Relaxed structures from a DFT study of Se on Ge's site in GeSi (F-43m); ordered model

They can include metastable forms, forms that only their symmetry keeps from distorting, and reference structures, such as a clean host or a free molecule. Many lattices were held, and may come from another functional.

A supercell with the defect (31 Ge, 1 Se and 32 Si atoms, charge +1, net moment 1 μB), relaxed in r2SCAN:
64
Lattice="0 11.1066 0 -11.1066 0 0 0 0 11.1066" pbc="T T T"
Ge -5.553 0 0
Se 0 0 0
Ge -2.791 2.791 0.021
Ge -5.553 5.553 0
Ge 0 5.553 0
Ge -8.316 8.316 0.021
Si -4.176 1.39 1.39
Si -6.939 4.167 1.394
Si -1.39 4.176 1.39
Si -9.717 6.931 1.39
Si -4.167 6.939 1.394
Si -6.931 9.717 1.39
Si -9.636 1.47 1.47
Si -1.47 9.636 1.47
Ge -2.791 0.021 2.791
Ge -5.555 2.779 2.78
Ge -0.021 2.791 2.791
Ge -8.327 5.551 2.78
Ge -2.779 5.555 2.78
Ge -11.085 8.316 2.791
Ge -5.551 8.327 2.78
Ge -8.316 11.085 2.791
Si -6.939 1.393 4.168
Si -1.39 1.39 4.176
Si -9.713 4.167 4.168
Si -4.166 4.166 4.166
Si -6.941 6.94 4.166
Si -1.394 6.939 4.168
Si -9.717 9.717 4.176
Si -4.167 9.713 4.168
Ge -5.553 0 5.553
Ge 0 0 5.553
Ge -8.327 2.779 5.552
Ge -2.779 2.779 5.555
Ge -5.553 5.553 5.553
Ge 0 5.553 5.553
Ge -8.327 8.327 5.555
Ge -2.779 8.327 5.552
Si -9.717 1.39 6.931
Si -4.167 1.393 6.939
Si -6.941 4.166 6.941
Si -1.394 4.167 6.939
Si -9.713 6.939 6.939
Si -4.166 6.94 6.941
Si -6.939 9.713 6.939
Si -1.39 9.717 6.931
Ge -8.316 0.021 8.316
Ge -11.085 2.791 8.316
Ge -5.551 2.779 8.327
Ge -8.327 5.555 8.327
Ge -2.779 5.551 8.327
Ge -5.555 8.327 8.327
Ge -0.021 8.316 8.316
Ge -2.791 11.085 8.316
Si -1.47 1.47 9.636
Si -9.636 9.636 9.636
Si -6.931 1.39 9.717
Si -9.717 4.176 9.717
Si -4.167 4.167 9.713
Si -6.939 6.939 9.713
Si -1.39 6.931 9.717
Si -4.176 9.717 9.717
Ge -8.316 2.791 11.086
Ge -2.791 8.316 11.086

A supercell with the defect (107 Ge, 1 Se and 108 Si atoms, charge +1, net moment 1 μB), relaxed in r2SCAN:
216
Lattice="0 16.6599 0 -16.6599 0 0 0 0 16.6599" pbc="T T T"
Ge -11.098 0 0
Ge -5.564 0.001 -0.001
Se 0 -0.001 0
Ge -8.33 2.779 0
Ge -2.8 2.798 0.022
Ge -5.558 5.559 0.001
Ge 0 5.562 0
Ge -13.881 8.33 0
Ge -8.329 8.331 -0.001
Ge -2.778 8.33 0
Ge -11.1 11.102 0.001
Ge 0.001 11.096 -0.001
Ge -13.862 13.86 0.022
Ge -8.33 13.882 0
Si -9.715 1.39 1.39
Si -4.184 1.391 1.389
Si -12.492 4.168 1.396
Si -6.945 4.168 1.388
Si -1.39 4.179 1.39
Si -15.27 6.945 1.39
Si -9.717 6.942 1.391
Si -4.168 6.944 1.389
Si -12.492 9.715 1.388
Si -6.941 9.719 1.39
Si -1.39 9.714 1.39
Si -15.268 12.476 1.389
Si -9.716 12.492 1.389
Si -4.166 12.494 1.394
Si -12.481 15.27 1.39
Si -6.946 15.27 1.39
Si -15.185 1.474 1.496
Si -1.454 15.206 1.454
Ge -8.33 0 2.778
Ge -2.786 0.028 2.786
Ge -11.103 2.777 2.777
Ge -5.561 2.783 2.782
Ge -0.022 2.798 2.8
Ge -13.883 5.557 2.777
Ge -8.33 5.555 2.777
Ge -2.781 5.56 2.781
Ge -11.105 8.33 2.777
Ge -5.554 8.331 2.777
Ge 0 8.33 2.778
Ge -13.877 11.099 2.782
Ge -8.329 11.106 2.777
Ge -2.776 11.105 2.776
Ge -16.632 13.873 2.786
Ge -11.1 13.878 2.781
Ge -5.555 13.884 2.776
Ge -13.862 16.638 2.8
Si -12.486 1.395 4.174
Si -6.945 1.389 4.167
Si -1.389 1.391 4.184
Si -15.265 4.174 4.174
Si -9.717 4.166 4.167
Si -4.167 4.167 4.167
Si -12.494 6.943 4.167
Si -6.942 6.942 4.166
Si -1.389 6.944 4.168
Si -15.271 9.715 4.167
Si -9.717 9.718 4.166
Si -4.167 9.718 4.167
Si -12.493 12.493 4.167
Si -6.942 12.493 4.167
Si -1.394 12.494 4.166
Si -15.268 15.271 4.184
Si -9.716 15.271 4.168
Si -4.166 15.266 4.166
Ge -11.1 -0.001 5.558
Ge -5.553 0.004 5.553
Ge 0.001 0.001 5.564
Ge -13.883 2.777 5.556
Ge -8.33 2.778 5.555
Ge -2.782 2.783 5.561
Ge -11.106 5.554 5.553
Ge -5.554 5.556 5.554
Ge -0.001 5.559 5.558
Ge -13.882 8.329 5.555
Ge -8.33 8.33 5.554
Ge -2.777 8.331 5.554
Ge -16.656 11.107 5.553
Ge -11.104 11.106 5.554
Ge -5.553 11.107 5.553
Ge -13.877 13.878 5.561
Ge -8.329 13.883 5.554
Ge -2.776 13.884 5.555
Si -15.27 1.39 6.946
Si -9.717 1.389 6.945
Si -4.167 1.389 6.945
Si -12.494 4.166 6.943
Si -6.942 4.166 6.942
Si -1.388 4.168 6.945
Si -15.271 6.943 6.945
Si -9.718 6.942 6.942
Si -4.166 6.942 6.942
Si -12.494 9.717 6.942
Si -6.942 9.718 6.942
Si -1.39 9.719 6.941
Si -15.271 12.493 6.945
Si -9.717 12.494 6.942
Si -4.167 12.493 6.942
Si -12.492 15.272 6.945
Si -6.941 15.27 6.941
Si -1.39 15.27 6.946
Ge -13.881 0 8.33
Ge -8.329 0.001 8.329
Ge -2.778 0 8.33
Ge -11.105 2.778 8.33
Ge -5.555 2.778 8.33
Ge 0 2.779 8.33
Ge -13.882 5.555 8.33
Ge -8.33 5.554 8.33
Ge -2.777 5.555 8.33
Ge -11.106 8.33 8.33
Ge -5.554 8.33 8.33
Ge 0.001 8.331 8.329
Ge -13.882 11.105 8.33
Ge -8.33 11.106 8.33
Ge -2.777 11.106 8.329
Ge -11.105 13.883 8.33
Ge -5.554 13.883 8.329
Ge 0 13.882 8.33
Si -12.494 1.388 9.717
Si -6.945 1.389 9.717
Si -1.39 1.39 9.715
Si -15.272 4.166 9.717
Si -9.718 4.165 9.718
Si -4.167 4.166 9.717
Si -12.494 6.942 9.718
Si -6.942 6.942 9.718
Si -1.391 6.942 9.717
Si -15.271 9.715 9.717
Si -9.718 9.717 9.718
Si -4.166 9.718 9.717
Si -12.494 12.493 9.717
Si -6.942 12.494 9.717
Si -1.389 12.492 9.716
Si -15.27 15.27 9.715
Si -9.717 15.269 9.717
Si -4.168 15.271 9.716
Ge -11.104 0.002 11.104
Ge -5.558 -0.001 11.1
Ge 0 0 11.098
Ge -13.879 2.781 11.103
Ge -8.33 2.778 11.105
Ge -2.777 2.777 11.103
Ge -16.658 5.555 11.104
Ge -11.105 5.555 11.105
Ge -5.553 5.554 11.106
Ge -13.882 8.33 11.105
Ge -8.33 8.33 11.106
Ge -2.777 8.33 11.105
Ge -11.106 11.106 11.106
Ge -5.554 11.106 11.104
Ge -0.001 11.102 11.1
Ge -13.883 13.883 11.103
Ge -8.33 13.883 11.105
Ge -2.781 13.878 11.1
Si -15.272 1.387 12.483
Si -9.717 1.388 12.494
Si -4.174 1.395 12.486
Si -12.494 4.166 12.494
Si -6.943 4.166 12.494
Si -1.396 4.168 12.492
Si -15.272 6.943 12.494
Si -9.718 6.942 12.494
Si -4.167 6.943 12.494
Si -12.494 9.717 12.494
Si -6.942 9.717 12.494
Si -1.388 9.715 12.492
Si -15.265 12.486 12.486
Si -9.717 12.493 12.494
Si -4.167 12.493 12.493
Si -12.492 15.264 12.492
Si -6.945 15.272 12.492
Si -1.39 15.27 12.481
Ge -13.871 0.018 13.871
Ge -8.33 0 13.881
Ge -16.642 2.789 13.871
Ge -11.103 2.781 13.879
Ge -5.556 2.777 13.883
Ge -13.879 5.557 13.879
Ge -8.33 5.555 13.882
Ge -2.777 5.557 13.883
Ge -11.105 8.33 13.882
Ge -5.555 8.329 13.882
Ge 0 8.33 13.881
Ge -13.883 11.104 13.883
Ge -8.33 11.105 13.882
Ge -2.782 11.099 13.877
Ge -11.103 13.883 13.883
Ge -5.561 13.878 13.877
Ge -0.022 13.86 13.862
Ge -2.8 16.638 13.862
Si -1.496 1.474 15.185
Si -15.185 15.164 15.185
Si -12.483 1.387 15.272
Si -6.946 1.39 15.27
Si -15.272 4.177 15.272
Si -9.717 4.166 15.272
Si -4.174 4.174 15.265
Si -12.494 6.943 15.272
Si -6.945 6.943 15.271
Si -1.39 6.945 15.27
Si -15.27 9.714 15.27
Si -9.717 9.715 15.271
Si -4.167 9.715 15.271
Si -12.486 12.486 15.265
Si -6.945 12.493 15.271
Si -1.389 12.476 15.268
Si -9.715 15.27 15.27
Si -4.184 15.271 15.269
Ge -13.871 2.789 16.642
Ge -2.786 13.873 16.632
Ge -11.104 5.555 16.658
Ge -5.553 11.107 16.656

A supercell with the defect (31 Ge, 1 Se and 32 Si atoms, charge +1, net moment 1 μB), relaxed in HSE06 with r2SCAN's correction to the forces for the k-mesh:
64
Lattice="0 11.0927 0 -11.0927 0 0 0 0 11.0927" pbc="T T T"
Ge -5.546 0.001 -0.001
Ge -2.787 2.788 0.022
Ge -5.545 5.547 0
Ge 0.001 5.547 -0.001
Ge -8.305 8.306 0.022
Si -4.172 1.387 1.389
Si -6.932 4.161 1.392
Si -1.389 4.17 1.389
Si -9.705 6.921 1.389
Si -4.162 6.931 1.392
Si -6.923 9.703 1.389
Si -9.63 1.463 1.465
Si -1.463 9.63 1.463
Ge -2.785 0.023 2.785
Ge -5.548 2.777 2.775
Ge -0.022 2.788 2.787
Ge -8.316 5.545 2.775
Ge -2.775 5.55 2.775
Ge -11.069 8.307 2.785
Ge -5.543 8.317 2.775
Ge -8.305 11.071 2.787
Si -6.932 1.391 4.162
Si -1.389 1.387 4.172
Si -9.702 4.161 4.162
Si -4.162 4.16 4.162
Si -6.932 6.931 4.162
Si -1.392 6.931 4.161
Si -9.705 9.704 4.172
Si -4.162 9.701 4.162
Ge -5.545 0 5.545
Ge 0.001 0.001 5.546
Ge -8.316 2.777 5.543
Ge -2.775 2.777 5.548
Ge -5.546 5.547 5.546
Ge 0 5.547 5.545
Ge -8.316 8.317 5.548
Ge -2.775 8.317 5.543
Si -9.705 1.387 6.923
Si -4.162 1.391 6.932
Si -6.933 4.16 6.933
Si -1.392 4.161 6.932
Si -9.702 6.931 6.932
Si -4.162 6.931 6.932
Si -6.932 9.7 6.932
Si -1.389 9.703 6.923
Ge -8.305 0.022 8.305
Ge -11.07 2.788 8.305
Ge -5.543 2.777 8.316
Ge -8.316 5.549 8.316
Ge -2.775 5.545 8.316
Ge -5.548 8.317 8.316
Ge -0.022 8.306 8.305
Ge -2.787 11.071 8.305
Si -1.466 1.463 9.629
Si -9.63 9.627 9.63
Si -6.923 1.387 9.706
Si -9.705 4.17 9.705
Si -4.162 4.161 9.702
Si -6.932 6.931 9.702
Si -1.389 6.921 9.705
Si -4.172 9.704 9.705
Se -11.09 0.003 11.089
Ge -8.305 2.788 11.07
Ge -2.785 8.307 11.069

A supercell with the defect (31 Ge, 1 Se and 32 Si atoms, charge +1, net moment 1 μB), relaxed in PBEsol with r2SCAN's correction to the forces for the k-mesh:
64
Lattice="0 11.1205 0 -11.1205 0 0 0 0 11.1205" pbc="T T T"
Ge -5.56 0.001 -0.001
Ge -2.79 2.791 0.022
Ge 0.001 5.561 -0.001
Ge -8.329 8.331 0.022
Se -0.003 11.118 0.002
Si -4.182 1.391 1.393
Si -6.951 4.17 1.397
Si -1.393 4.182 1.393
Si -9.73 6.938 1.393
Si -4.175 6.946 1.398
Si -6.939 9.728 1.393
Si -9.656 1.465 1.455
Si -1.481 9.639 1.481
Ge -2.797 0.023 2.797
Ge -5.562 2.783 2.782
Ge -0.022 2.791 2.79
Ge -8.337 5.559 2.782
Ge -2.783 5.563 2.784
Ge -11.097 8.324 2.797
Ge -5.558 8.337 2.784
Ge -8.329 11.098 2.79
Si -6.951 1.394 4.17
Si -1.393 1.391 4.182
Si -9.726 4.17 4.17
Si -4.172 4.169 4.172
Si -6.951 6.948 4.172
Si -1.398 6.946 4.175
Si -9.73 9.728 4.182
Si -4.175 9.723 4.175
Ge -5.561 0.001 5.56
Ge 0.001 0.001 5.56
Ge -8.335 2.786 5.554
Ge -2.782 2.783 5.562
Ge -11.119 5.56 5.56
Ge -5.559 5.562 5.559
Ge -8.337 8.339 5.562
Ge -2.783 8.337 5.558
Si -9.727 1.393 6.935
Si -6.949 4.172 6.949
Si -1.393 9.728 6.939
Si -4.17 1.394 6.951
Si -1.397 4.17 6.951
Si -4.172 6.948 6.951
Si -9.726 6.951 6.951
Si -6.951 9.723 6.951
Ge -8.323 0.028 8.323
Ge -11.092 2.797 8.323
Ge -5.554 2.786 8.335
Ge -8.335 5.567 8.335
Ge -2.782 5.559 8.337
Ge -5.562 8.339 8.337
Ge -0.022 8.331 8.329
Ge -2.79 11.098 8.329
Si -6.935 1.393 9.727
Si -1.456 1.465 9.655
Si -9.727 4.185 9.727
Si -4.17 4.17 9.726
Si -1.393 6.938 9.73
Si -6.951 6.951 9.726
Si -9.655 9.665 9.655
Si -4.182 9.728 9.73
Ge -8.323 2.797 11.092
Ge -5.561 5.56 11.119
Ge -2.797 8.324 11.097
